Relaxed structures: MgFe2O3

Films of MgFe2O3 with (001) faces were cut to different thicknesses. Each has the bulk's composition, and bare surfaces. The in-plane lattice was held at the bulk's, and all atoms relaxed.

MgFe2O3 (I4/mmm), spin-polarized, relaxed in PBEsol (Quantum ESPRESSO):
{"group": "I4/mmm", "cell": {"a": 2.97, "c": 12.909}, "sites": [["Fe", "4e", 0, 0, 0.3249], ["Mg", "2a", 0, 0, 0], ["O", "2b", 0, 0, 0.5], ["O", "4e", 0, 0, 0.1612]]}

The (001) surface of MgFe2O3 (I4/mmm), 6.4 Å film, spin-polarized, relaxed in PBEsol (Quantum ESPRESSO):
6
Lattice="2.97 0 0 0 2.97 0 0 0 17.5075" pbc="T T F"
Fe 0 0 6.626
O 1.485 1.485 6.608
O 0 0 8.754
Mg 1.485 1.485 8.754
Fe 0 0 10.881
O 1.485 1.485 10.899

The (001) surface of MgFe2O3 (I4/mmm), 12.9 Å film, spin-polarized, relaxed in PBEsol (Quantum ESPRESSO):
12
Lattice="2.97 0 0 0 2.97 0 0 0 23.9551" pbc="T T F"
O 1.485 1.485 6.532
Fe 0 0 6.596
O 0 0 8.676
Mg 1.485 1.485 8.714
O 1.485 1.485 10.775
Fe 0 0 11.069
Fe 1.485 1.485 12.886
O 0 0 13.181
Mg 0 0 15.241
O 1.485 1.485 15.279
O 0 0 17.423
Fe 1.485 1.485 17.36

The (001) surface of MgFe2O3 (I4/mmm), 19.3 Å film, spin-polarized, relaxed in PBEsol (Quantum ESPRESSO):
18
Lattice="2.97 0 0 0 2.97 0 0 0 30.4028" pbc="T T F"
O 1.485 1.485 6.538
Fe 0 0 6.599
O 0 0 8.681
Mg 1.485 1.485 8.718
O 1.485 1.485 10.783
Fe 0 0 11.053
Fe 1.485 1.485 12.932
O 0 0 13.13
Mg 0 0 15.201
O 1.485 1.485 15.201
O 0 0 17.273
Fe 1.485 1.485 17.47
Fe 0 0 19.349
O 1.485 1.485 19.62
O 0 0 21.722
Mg 1.485 1.485 21.685
Fe 0 0 23.803
O 1.485 1.485 23.865
